Relaxed structures: WMo3S8

Biaxial strain was applied to WMo3S8 in the (010) plane. Positive strain is tensile. Indices refer to the conventional cell of the ordered crystal (Imm2). On the hexagonal axes of the simpler crystal in which Mo and W aren't told apart, (010) is of the type {0001}. The atoms and the rest of the lattice relaxed, so that the only stress is the imposed one.

WMo3S8 (Imm2), +1% biaxial strain in the (010) plane, other dimensions held, relaxed in PBE+D3(BJ) (VASP):
{"group": "Imm2", "cell": {"a": 3.181, "b": 24.165, "c": 5.51}, "sites": [["Mo", "2a", 0, 0, 0.3323], ["Mo", "4d", 0, 0.25, 0.6667], ["S", "4d", 0, 0.0645, 0.6667], ["S", "4d", 0, 0.1857, 0.3333], ["S", "4d", 0, 0.3143, 0.3334], ["S", "4d", 0, 0.4354, 0.6665], ["W", "2b", 0, 0.5, 0.3343]]}
